Relaxed structures: HfZr2Ti2N5

The amount of C in HfZr2Ti2N5 was varied, by putting it in place of one N atom (next to 6 Ti) in cells of 30 and 10 atoms. In each cell the atoms and the lattice relaxed.

HfZr2Ti2N5 (R-3m), relaxed in PBEsol (VASP):
{"group": "R-3m", "cell": {"a": 3.119, "c": 38.2}, "sites": [["Hf", "3b", 0, 0, 0.5], ["N", "3a", 0, 0, 0], ["N", "6c", 0, 0, 0.2003], ["N", "6c", 0, 0, 0.3945], ["Ti", "6c", 0, 0, 0.3024], ["Zr", "6c", 0, 0, 0.0965]]}

C substituting for N (next to 6 Ti) in HfZr2Ti2N5 (R-3m), 6.67% C, relaxed in PBEsol (VASP):
{"group": "C2/m", "cell": {"a": 5.404, "b": 9.362, "c": 12.901, "beta": 98.02}, "sites": [["C", "2a", 0, 0, 0], ["Hf", "2d", 0, 0.5, 0.5], ["Hf", "4h", 0, 0.1668, 0.5], ["N", "4g", 0, 0.3333, 0], ["N", "4i", 0.1055, 0.5, 0.8147], ["N", "4i", 0.201, 0, 0.6008], ["N", "8j", 0.1046, 0.1664, 0.8148], ["N", "8j", 0.1999, 0.3328, 0.601], ["Ti", "4i", 0.2026, 0.5, 0.0927], ["Ti", "8j", 0.195, 0.1641, 0.0925], ["Zr", "4i", 0.0974, 0, 0.2919], ["Zr", "8j", 0.0968, 0.3333, 0.29]]}

C substituting for N (next to 6 Ti) in HfZr2Ti2N5 (R-3m), 20% C, relaxed in PBEsol (VASP):
10
Lattice="-1.566 2.7124 0 1.566 2.7124 0 -1.566 -0.9041 -12.7923" pbc="T T T"
Ti -1.566 2.712 -11.609
N -1.566 0.904 -10.383
Zr 0 1.808 -9.064
N -1.566 2.712 -7.685
Hf -1.566 0.904 -6.396
N 0 1.808 -5.107
Zr -1.566 2.712 -3.728
N 0 3.617 -2.409
Ti 0 1.808 -1.183
C 0 0 0
